Triclinic Pt10SeS7 from first principles

This crystal was derived from Pt5Se4 (P21/c) by replacing 87.5% of the Se by S in an ordered pattern.

r2SCAN: meta-GGA DFT (our DFT code), gave the structure
HSE06: hybrid DFT (our DFT code), at the r2SCAN geometry

Computing times, on virtual CPUs of a shared AMD EPYC server
Method | k-points | One run
r2SCAN (our DFT code) | 5×7×3 | 4.2 min on 2 CPUs
r2SCAN (VASP) | 5×7×3 | not given
HSE06 (our DFT code) | 5×7×3 | 4 min on 8 CPUs
One run is the wall time to compute the 18-atom cell from scratch, at fixed geometry with those k-points, plus any analysis of its bands, orbitals and charges, which differs between methods.

The formation energy's elemental references include the S8 molecule. HSE06 tends to make a metal's bands too wide and its moments too large, so a GGA is often nearer to measurement. The density of states is a broadened average over interpolated bands, and can be 20% or more from the value at the Fermi level itself. The k-mesh alone can make changes of about 3% in the density of states, so its trend here is hardly resolved.

The crystal is triclinic (P1). Its primitive cell in POSCAR format:
Pt10SeS7
1.0
6.4574 -0.0128 0.0146
-0.009 4.5015 -0.0036
-2.1706 -0.004 10.5844
S Se Pt
7 1 10
Direct
0.0922 0.6343 0.8653
0.9151 0.3659 0.1364
0.907 0.1375 0.6347
0.0826 0.8629 0.3606
0.4966 0.0398 0.8586
0.5095 0.9588 0.1439
0.4915 0.4588 0.355
0.5068 0.5393 0.6463
0.997 0.501 0.4985
0.0044 0.9984 0.002
0.2259 0.6561 0.1776
0.7831 0.3395 0.8271
0.7755 0.1621 0.3203
0.2127 0.8506 0.6783
0.3249 0.1638 0.4958
0.6669 0.8325 0.4965
0.6714 0.6726 0.0022
0.3368 0.3261 0.0009

Property | r2SCAN | HSE06
Formation energy (eV/atom) | −0.419 | n/a
Volume per atom (Å³) | 17.10 | n/a
Density of states within 0.4 eV of E_F (states/eV per atom) | 0.29 | 0.23

It has no band gap in r2SCAN, and the states at the Fermi level are mainly Pt d and S p. It has none in HSE06 either.

At 0 K, the machine-learned potential PET-MAD-S 1.6 finds no imaginary vibration in a supercell of 72 atoms. Its r2SCAN energy of mixing from Pt5Se4 and Pt5S4 in the P21/c structure is +4 meV/atom.